Relaxed structures: RbLaO2

Films of RbLaO2 with (11-20) faces were cut to different thicknesses. Each has the bulk's composition, and bare surfaces. The in-plane lattice was held at the bulk's, and all atoms relaxed.

RbLaO2 (R-3m), relaxed in PBE (Quantum ESPRESSO):
{"group": "R-3m", "cell": {"a": 3.759, "c": 19.803}, "sites": [["La", "3b", 0, 0, 0.5], ["O", "6c", 0, 0, 0.227], ["Rb", "3a", 0, 0, 0]]}

The (11-20) surface of RbLaO2 (R-3m), 3.8 Å film, relaxed in PBE (Quantum ESPRESSO):
8
Lattice="6.9485 -0.0012 0 -2.0324 6.1854 0 0 0 14.878" pbc="T T F"
Rb -1.016 3.093 6.37
La 3.474 -0.001 6.748
O 1.608 1.506 6.872
O 3.308 4.679 6.872
O 4.324 1.586 8.006
O 0.592 4.598 8.006
La 2.458 3.092 8.13
Rb 0 0 8.508

The (11-20) surface of RbLaO2 (R-3m), 5.6 Å film, relaxed in PBE (Quantum ESPRESSO):
12
Lattice="6.9485 -0.0012 0 -2.0324 6.1854 0 0 0 16.7559" pbc="T T F"
Rb -1.016 3.093 6.382
La 3.474 -0.001 6.643
O 1.773 1.486 6.686
O 3.143 4.698 6.686
Rb 0 0 8.378
O 4.343 1.372 8.378
La 2.458 3.092 8.378
O 0.573 4.812 8.378
La 3.474 -0.001 10.113
O 1.773 1.486 10.069
O 3.143 4.698 10.069
Rb -1.016 3.093 10.374

The (11-20) surface of RbLaO2 (R-3m), 7.5 Å film, relaxed in PBE (Quantum ESPRESSO):
16
Lattice="6.9485 -0.0012 0 -2.0324 6.1854 0 0 0 18.6339" pbc="T T F"
Rb -1.016 3.093 6.354
La 3.474 -0.001 6.679
O 1.673 1.51 6.766
O 3.243 4.674 6.766
O 4.313 1.433 8.187
La 2.458 3.092 8.204
O 0.604 4.751 8.187
Rb 0 0 8.403
Rb -1.016 3.093 10.231
La 3.474 -0.001 10.43
O 1.62 1.659 10.447
O 3.296 4.525 10.447
O 4.259 1.582 11.868
O 0.657 4.602 11.868
La 2.458 3.092 11.955
Rb 0 0 12.28
